ZrPdTe4 (P2/m)

The starting structure is that of PdTe2 (P-3m1), with half of the Pd replaced by Zr in one ordered arrangement.

rev-vdW-DF2: plane-wave DFT (VASP), gave the structure

Computing times, on virtual CPUs of a shared server
Method | k-points | One run
rev-vdW-DF2 (VASP) | 6×9×6 | 3 min on 4 CPUs
revTPSS (VASP) | 6×9×6 | 14 min on 2 CPUs
HSE06 (VASP) | 3×5×3 | 13 min on 6 CPUs
One run is the wall time to compute the 6-atom cell from scratch, at fixed geometry with those k-points, plus any analysis of its bands, orbitals and charges, which differs between methods.

A machine-learned potential finds that this structure, once disturbed, distorts and gains at least 67 meV per atom. The density of states is a broadened average over interpolated bands, and can be 20% or more from the value at the Fermi level itself.

Property | rev-vdW-DF2
Formation energy (eV/atom) | −0.497
Volume per atom (Å³) | 27.57
Density of states at E_F (states/eV per atom) | 0.55

It has no band gap in rev-vdW-DF2.

The crystal is monoclinic (P2/m). Its primitive cell in POSCAR format:
ZrPdTe4
1.0
6.3123 0 -0.1137
0 4.0094 0
-0.1678 0 6.5403
Zr Pd Te
1 1 4
Direct
0 0.5 0.5
0 0 0
0.2541 0.5 0.148
0.7086 0 0.3293
0.2914 0 0.6707
0.7459 0.5 0.852